Relaxed structures: VPd3

Biaxial strain was applied to VPd3 in the (001) plane. Positive strain is tensile. The atoms and the rest of the lattice relaxed, so that the only stress is the imposed one.

VPd3 (I4/mmm), spin-polarized, relaxed in vdW-DF2 (VASP):
{"group": "I4/mmm", "cell": {"a": 3.988, "c": 8.06}, "sites": [["Pd", "2b", 0, 0, 0.5], ["Pd", "4d", 0, 0.5, 0.25], ["V", "2a", 0, 0, 0]]}

VPd3 (I4/mmm), spin-polarized, relaxed in HISS (our DFT code) (doubtful):
{"group": "I4/mmm", "cell": {"a": 3.951, "c": 7.683}, "sites": [["Pd", "2b", 0, 0, 0.5], ["Pd", "4d", 0, 0.5, 0.25], ["V", "2a", 0, 0, 0]]}

VPd3 (I4/mmm), -2% biaxial strain in the (001) plane, spin-polarized, relaxed in r2SCAN (our DFT code):
{"group": "I4/mmm", "cell": {"a": 3.778, "c": 7.962}, "sites": [["Pd", "2b", 0, 0, 0.5], ["Pd", "4d", 0, 0.5, 0.25], ["V", "2a", 0, 0, 0]]}

VPd3 (I4/mmm), -2% biaxial strain in the (001) plane, spin-polarized, relaxed in PBEsol (our DFT code):
{"group": "I4/mmm", "cell": {"a": 3.739, "c": 7.894}, "sites": [["Pd", "2b", 0, 0, 0.5], ["Pd", "4d", 0, 0.5, 0.25], ["V", "2a", 0, 0, 0]]}

VPd3 (I4/mmm), -2% biaxial strain in the (001) plane, spin-polarized, relaxed in HSE06 (our DFT code) (doubtful: the run may have ended in a false, metastable or unconverged electronic or spin state):
{"group": "I4/mmm", "cell": {"a": 3.806, "c": 7.872}, "sites": [["Pd", "2b", 0, 0, 0.5], ["Pd", "4d", 0, 0.5, 0.25], ["V", "2a", 0, 0, 0]]}

VPd3 (I4/mmm), -2% biaxial strain in the (001) plane, spin-polarized, relaxed in HISS (our DFT code) (doubtful):
{"group": "I4/mmm", "cell": {"a": 3.872, "c": 7.871}, "sites": [["Pd", "2b", 0, 0, 0.5], ["Pd", "4d", 0, 0.5, 0.25], ["V", "2a", 0, 0, 0]]}

VPd3 (I4/mmm), -1% biaxial strain in the (001) plane, spin-polarized, relaxed in r2SCAN (our DFT code):
{"group": "I4/mmm", "cell": {"a": 3.817, "c": 7.872}, "sites": [["Pd", "2b", 0, 0, 0.5], ["Pd", "4d", 0, 0.5, 0.25], ["V", "2a", 0, 0, 0]]}

VPd3 (I4/mmm), -1% biaxial strain in the (001) plane, spin-polarized, relaxed in PBEsol (our DFT code):
{"group": "I4/mmm", "cell": {"a": 3.777, "c": 7.797}, "sites": [["Pd", "2b", 0, 0, 0.5], ["Pd", "4d", 0, 0.5, 0.25], ["V", "2a", 0, 0, 0]]}

VPd3 (I4/mmm), -1% biaxial strain in the (001) plane, spin-polarized, relaxed in HSE06 (our DFT code) (doubtful: the run may have ended in a false, metastable or unconverged electronic or spin state):
{"group": "I4/mmm", "cell": {"a": 3.844, "c": 7.786}, "sites": [["Pd", "2b", 0, 0, 0.5], ["Pd", "4d", 0, 0.5, 0.25], ["V", "2a", 0, 0, 0]]}

VPd3 (I4/mmm), -1% biaxial strain in the (001) plane, spin-polarized, relaxed in HISS (our DFT code) (doubtful):
{"group": "I4/mmm", "cell": {"a": 3.912, "c": 7.776}, "sites": [["Pd", "2b", 0, 0, 0.5], ["Pd", "4d", 0, 0.5, 0.25], ["V", "2a", 0, 0, 0]]}

VPd3 (I4/mmm), +1% biaxial strain in the (001) plane, spin-polarized, relaxed in r2SCAN (our DFT code):
{"group": "I4/mmm", "cell": {"a": 3.894, "c": 7.701}, "sites": [["Pd", "2b", 0, 0, 0.5], ["Pd", "4d", 0, 0.5, 0.25], ["V", "2a", 0, 0, 0]]}

VPd3 (I4/mmm), +1% biaxial strain in the (001) plane, spin-polarized, relaxed in PBEsol (our DFT code):
{"group": "I4/mmm", "cell": {"a": 3.853, "c": 7.618}, "sites": [["Pd", "2b", 0, 0, 0.5], ["Pd", "4d", 0, 0.5, 0.25], ["V", "2a", 0, 0, 0]]}

VPd3 (I4/mmm), +1% biaxial strain in the (001) plane, spin-polarized, relaxed in HSE06 (our DFT code) (doubtful):
{"group": "I4/mmm", "cell": {"a": 3.922, "c": 7.758}, "sites": [["Pd", "2b", 0, 0, 0.5], ["Pd", "4d", 0, 0.5, 0.25], ["V", "2a", 0, 0, 0]]}

VPd3 (I4/mmm), +1% biaxial strain in the (001) plane, spin-polarized, relaxed in HISS (our DFT code) (doubtful):
{"group": "I4/mmm", "cell": {"a": 3.991, "c": 7.589}, "sites": [["Pd", "2b", 0, 0, 0.5], ["Pd", "4d", 0, 0.5, 0.25], ["V", "2a", 0, 0, 0]]}

VPd3 (I4/mmm), +2% biaxial strain in the (001) plane, spin-polarized, relaxed in r2SCAN (our DFT code):
{"group": "I4/mmm", "cell": {"a": 3.933, "c": 7.621}, "sites": [["Pd", "2b", 0, 0, 0.5], ["Pd", "4d", 0, 0.5, 0.25], ["V", "2a", 0, 0, 0]]}

VPd3 (I4/mmm), +2% biaxial strain in the (001) plane, spin-polarized, relaxed in PBEsol (our DFT code):
{"group": "I4/mmm", "cell": {"a": 3.891, "c": 7.532}, "sites": [["Pd", "2b", 0, 0, 0.5], ["Pd", "4d", 0, 0.5, 0.25], ["V", "2a", 0, 0, 0]]}

VPd3 (I4/mmm), +2% biaxial strain in the (001) plane, spin-polarized, relaxed in vdW-DF2 (VASP):
{"group": "I4/mmm", "cell": {"a": 4.068, "c": 7.88}, "sites": [["Pd", "2b", 0, 0, 0.5], ["Pd", "4d", 0, 0.5, 0.25], ["V", "2a", 0, 0, 0]]}

VPd3 (I4/mmm), +2% biaxial strain in the (001) plane, spin-polarized, relaxed in HSE06 (our DFT code) (doubtful):
{"group": "I4/mmm", "cell": {"a": 3.961, "c": 7.661}, "sites": [["Pd", "2b", 0, 0, 0.5], ["Pd", "4d", 0, 0.5, 0.25], ["V", "2a", 0, 0, 0]]}

VPd3 (I4/mmm), +2% biaxial strain in the (001) plane, other dimensions held, spin-polarized, relaxed in r2SCAN (our DFT code):
{"group": "I4/mmm", "cell": {"a": 3.933, "c": 7.785}, "sites": [["Pd", "2b", 0, 0, 0.5], ["Pd", "4d", 0, 0.5, 0.25], ["V", "2a", 0, 0, 0]]}

VPd3 (I4/mmm), +2% biaxial strain in the (001) plane, other dimensions held, spin-polarized, relaxed in PBEsol (our DFT code):
{"group": "I4/mmm", "cell": {"a": 3.891, "c": 7.705}, "sites": [["Pd", "2b", 0, 0, 0.5], ["Pd", "4d", 0, 0.5, 0.25], ["V", "2a", 0, 0, 0]]}

VPd3 (I4/mmm), +2% biaxial strain in the (001) plane, other dimensions held, spin-polarized, relaxed in HSE06 (our DFT code) (doubtful):
{"group": "I4/mmm", "cell": {"a": 3.961, "c": 7.704}, "sites": [["Pd", "2b", 0, 0, 0.5], ["Pd", "4d", 0, 0.5, 0.25], ["V", "2a", 0, 0, 0]]}

VPd3 (I4/mmm), +2% biaxial strain in the (001) plane, other dimensions held, spin-polarized, relaxed in HISS (our DFT code) (doubtful):
{"group": "I4/mmm", "cell": {"a": 4.03, "c": 7.683}, "sites": [["Pd", "2b", 0, 0, 0.5], ["Pd", "4d", 0, 0.5, 0.25], ["V", "2a", 0, 0, 0]]}
